Relaxed structures: Pd2GeSi

Films of Pd2GeSi with (110) faces were cut to different thicknesses. Each has the bulk's composition, and bare surfaces. The in-plane lattice was held at the bulk's, and all atoms relaxed.

Pd2GeSi (P4mm), relaxed in r2SCAN:
{"group": "P4mm", "cell": {"a": 3.447, "c": 5.044}, "sites": [["Ge", "1a", 0, 0, 0.1603], ["Pd", "1a", 0, 0, 0.6669], ["Pd", "1b", 0.5, 0.5, 0.3388], ["Si", "1b", 0.5, 0.5, 0.8341]]}

The (110) surface of Pd2GeSi (P4mm), 4.8 Å film, relaxed in r2SCAN:
8
Lattice="5.0434 0 0 0 4.8744 0 0 0 15.4122" pbc="T T F"
Pd 3.399 0 6.421
Pd 1.631 2.437 6.451
Ge 4.172 2.437 6.536
Si 0.885 0 6.645
Si 0.885 2.437 8.767
Ge 4.172 0 8.876
Pd 1.631 0 8.962
Pd 3.399 2.437 8.991

The (110) surface of Pd2GeSi (P4mm), 4.8 Å film, relaxed in PBEsol:
8
Lattice="5.0438 0 0 0 4.8262 0 0 0 15.4122" pbc="T T F"
Pd 3.383 0 6.444
Pd 1.645 2.413 6.463
Ge 4.18 2.413 6.529
Si 0.88 0 6.644
Si 0.88 2.413 8.768
Pd 1.645 0 8.949
Ge 4.18 0 8.883
Pd 3.383 2.413 8.968

The (110) surface of Pd2GeSi (P4mm), 9.6 Å film, relaxed in r2SCAN:
16
Lattice="5.0434 0 0 0 4.8744 0 0 0 20.2367" pbc="T T F"
Ge 4.19 2.437 6.361
Pd 3.335 0 6.478
Pd 1.652 2.437 6.53
Si 0.863 0 6.592
Ge 4.235 0 8.801
Si 0.832 2.437 8.785
Pd 3.406 2.437 8.926
Pd 1.66 0 9.041
Pd 1.66 2.437 11.195
Pd 3.406 0 11.31
Ge 4.235 2.437 11.436
Si 0.832 0 11.452
Si 0.863 2.437 13.644
Pd 1.652 0 13.707
Pd 3.335 2.437 13.759
Ge 4.19 0 13.875

The (110) surface of Pd2GeSi (P4mm), 9.6 Å film, relaxed in PBEsol:
16
Lattice="5.0438 0 0 0 4.8262 0 0 0 20.2367" pbc="T T F"
Ge 4.196 2.413 6.37
Si 0.853 0 6.618
Pd 3.319 0 6.561
Pd 1.661 2.413 6.57
Si 0.828 2.413 8.816
Ge 4.249 0 8.861
Pd 3.389 2.413 8.91
Pd 1.68 0 9.049
Pd 1.68 2.413 11.188
Pd 3.389 0 11.327
Si 0.828 0 11.421
Ge 4.249 2.413 11.375
Si 0.853 2.413 13.619
Pd 1.661 0 13.667
Pd 3.319 2.413 13.676
Ge 4.196 0 13.867

The (110) surface of Pd2GeSi (P4mm), 14.5 Å film, relaxed in r2SCAN:
24
Lattice="5.0434 0 0 0 4.8744 0 0 0 25.0611" pbc="T T F"
Ge 4.172 2.437 6.306
Si 0.842 0 6.532
Pd 3.316 0 6.479
Pd 1.636 2.437 6.547
Ge 4.238 0 8.792
Si 0.834 2.437 8.813
Pd 3.38 2.437 8.912
Pd 1.675 0 8.988
Pd 3.37 0 11.317
Pd 1.692 2.437 11.299
Ge 4.254 2.437 11.319
Si 0.851 0 11.354
Ge 4.254 0 13.743
Si 0.851 2.437 13.707
Pd 3.37 2.437 13.744
Pd 1.692 0 13.762
Pd 3.38 0 16.149
Pd 1.675 2.437 16.073
Si 0.834 0 16.248
Ge 4.238 2.437 16.269
Pd 1.636 0 18.514
Si 0.842 2.437 18.529
Pd 3.316 2.437 18.582
Ge 4.172 0 18.755

The (110) surface of Pd2GeSi (P4mm), 14.5 Å film, relaxed in PBEsol:
24
Lattice="5.0438 0 0 0 4.8262 0 0 0 25.0611" pbc="T T F"
Ge 4.18 2.413 6.363
Si 0.84 0 6.581
Pd 3.307 0 6.557
Pd 1.648 2.413 6.601
Ge 4.244 0 8.853
Si 0.83 2.413 8.855
Pd 3.366 2.413 8.935
Pd 1.686 0 9.021
Pd 3.357 0 11.34
Pd 1.7 2.413 11.306
Ge 4.257 2.413 11.317
Si 0.847 0 11.362
Ge 4.257 0 13.744
Si 0.847 2.413 13.699
Pd 3.357 2.413 13.721
Pd 1.7 0 13.755
Pd 1.686 2.413 16.04
Pd 3.366 0 16.126
Si 0.83 0 16.206
Ge 4.244 2.413 16.208
Pd 1.648 0 18.46
Si 0.84 2.413 18.48
Pd 3.307 2.413 18.504
Ge 4.18 0 18.698

The (110) surface of Pd2GeSi (P4mm), 19.3 Å film, relaxed in r2SCAN:
32
Lattice="5.0434 0 0 0 4.8744 0 0 0 29.8856" pbc="T T F"
Ge 4.168 2.437 6.275
Si 0.83 0 6.493
Pd 3.302 0 6.459
Pd 1.633 2.437 6.528
Ge 4.234 0 8.767
Si 0.825 2.437 8.788
Pd 3.365 2.437 8.889
Pd 1.673 0 8.958
Si 0.844 0 11.307
Pd 3.36 0 11.309
Pd 1.691 2.437 11.307
Ge 4.252 2.437 11.276
Ge 4.255 0 13.712
Si 0.857 2.437 13.705
Pd 3.36 2.437 13.737
Pd 1.698 0 13.751
Pd 3.36 0 16.148
Pd 1.698 2.437 16.134
Si 0.857 0 16.18
Ge 4.255 2.437 16.174
Pd 1.691 0 18.578
Ge 4.252 0 18.609
Si 0.844 2.437 18.579
Pd 3.36 2.437 18.577
Pd 1.673 2.437 20.928
Pd 3.365 0 20.997
Si 0.825 0 21.098
Ge 4.234 2.437 21.119
Pd 1.633 0 23.358
Si 0.83 2.437 23.393
Pd 3.302 2.437 23.427
Ge 4.168 0 23.611

The (110) surface of Pd2GeSi (P4mm), 19.3 Å film, relaxed in PBEsol:
32
Lattice="5.0438 0 0 0 4.8262 0 0 0 29.8856" pbc="T T F"
Ge 4.175 2.413 6.359
Si 0.831 0 6.567
Pd 3.296 0 6.555
Pd 1.645 2.413 6.606
Ge 4.24 0 8.846
Si 0.822 2.413 8.854
Pd 3.354 2.413 8.94
Pd 1.683 0 9.015
Si 0.84 0 11.341
Pd 3.349 0 11.348
Pd 1.698 2.413 11.335
Ge 4.255 2.413 11.307
Ge 4.258 0 13.732
Si 0.852 2.413 13.718
Pd 3.347 2.413 13.743
Pd 1.705 0 13.763
Pd 3.347 0 16.143
Pd 1.705 2.413 16.123
Si 0.852 0 16.168
Ge 4.258 2.413 16.154
Si 0.84 2.413 18.544
Pd 3.349 2.413 18.537
Pd 1.698 0 18.55
Ge 4.255 0 18.579
Pd 3.354 0 20.946
Pd 1.683 2.413 20.871
Si 0.822 0 21.031
Ge 4.24 2.413 21.04
Pd 1.645 0 23.28
Si 0.831 2.413 23.319
Pd 3.296 2.413 23.331
Ge 4.175 0 23.527
